Relaxed structures: ZnRh2O4

Biaxial strain was applied to ZnRh2O4 in the (001) plane. Positive strain is tensile. The atoms and the rest of the lattice relaxed, so that the only stress is the imposed one.

ZnRh2O4 (Fd-3m), -2% biaxial strain in the (001) plane, relaxed in PBE (VASP):
{"group": "I4_1/amd", "origin": 2, "cell": {"a": 5.971, "c": 8.808}, "sites": [["O", "16h", 0, 0.0155, 0.7658], ["Rh", "8c", 0, 0, 0], ["Zn", "4b", 0, 0.25, 0.375]]}

ZnRh2O4 (Fd-3m), -1% biaxial strain in the (001) plane, relaxed in PBE (VASP):
{"group": "I4_1/amd", "origin": 2, "cell": {"a": 6.032, "c": 8.713}, "sites": [["O", "16h", 0, 0.0187, 0.7634], ["Rh", "8c", 0, 0, 0], ["Zn", "4b", 0, 0.25, 0.375]]}

ZnRh2O4 (Fd-3m), +1% biaxial strain in the (001) plane, relaxed in PBE (VASP):
{"group": "I4_1/amd", "origin": 2, "cell": {"a": 6.154, "c": 8.519}, "sites": [["O", "16h", 0, 0.025, 0.7585], ["Rh", "8c", 0, 0, 0], ["Zn", "4b", 0, 0.25, 0.375]]}

ZnRh2O4 (Fd-3m), +2% biaxial strain in the (001) plane, relaxed in PBE (VASP):
{"group": "I4_1/amd", "origin": 2, "cell": {"a": 6.215, "c": 8.42}, "sites": [["O", "16h", 0, 0.0281, 0.7559], ["Rh", "8c", 0, 0, 0], ["Zn", "4b", 0, 0.25, 0.375]]}

ZnRh2O4 (Fd-3m), +2% biaxial strain in the (001) plane, other dimensions held, relaxed in PBE (VASP):
{"group": "I4_1/amd", "origin": 2, "cell": {"a": 6.215, "c": 8.617}, "sites": [["O", "16h", 0, 0.0264, 0.7596], ["Rh", "8c", 0, 0, 0], ["Zn", "4b", 0, 0.25, 0.375]]}
